Relaxed structures: WMoO6

Biaxial strain was applied to a sheet of WMoO6 in its plane. Positive strain is tensile. Only the atoms relaxed in the strained cells.

A sheet of WMoO6, relaxed in PBE (GPAW):
8
Lattice="3.74 0 0 0 3.7765 0 0 0 19.3549" pbc="T T F"
O 0 0 6.442
W 0 0 8.132
O 0 1.888 8.434
O 1.87 0 8.658
O 0 0 10.713
O 1.87 1.888 10.961
Mo 1.87 0 11.242
O 1.87 0 12.909

A sheet of WMoO6, -3% biaxial strain in its plane, relaxed in PBE (GPAW):
8
Lattice="3.6278 0 0 0 3.6632 0 0 0 19.3549" pbc="T T F"
O 0 0 6.239
W 0 0 7.931
O 0 1.832 8.361
O 1.814 0 8.519
O 0 0 10.854
O 1.814 1.832 11.036
Mo 1.814 0 11.441
O 1.814 0 13.11

A sheet of WMoO6, -1.5% biaxial strain in its plane, relaxed in PBE (GPAW):
8
Lattice="3.6839 0 0 0 3.7199 0 0 0 19.3549" pbc="T T F"
O 0 0 6.368
W 0 0 8.058
O 0 1.86 8.414
O 1.842 0 8.616
O 0 0 10.756
O 1.842 1.86 10.983
Mo 1.842 0 11.314
O 1.842 0 12.982

A sheet of WMoO6, +1.5% biaxial strain in its plane, relaxed in PBE (GPAW):
8
Lattice="3.7961 0 0 0 3.8332 0 0 0 19.3549" pbc="T T F"
O 0 0 6.494
W 0 0 8.183
O 0 1.917 8.446
O 1.898 0 8.679
O 0 0 10.691
O 1.898 1.917 10.947
Mo 1.898 0 11.192
O 1.898 0 12.858

A sheet of WMoO6, +3% biaxial strain in its plane, relaxed in PBE (GPAW):
8
Lattice="3.8521 0 0 0 3.8898 0 0 0 19.3549" pbc="T T F"
O 0 0 6.536
W 0 0 8.225
O 0 1.945 8.458
O 1.926 0 8.692
O 0 0 10.676
O 1.926 1.945 10.934
Mo 1.926 0 11.152
O 1.926 0 12.818
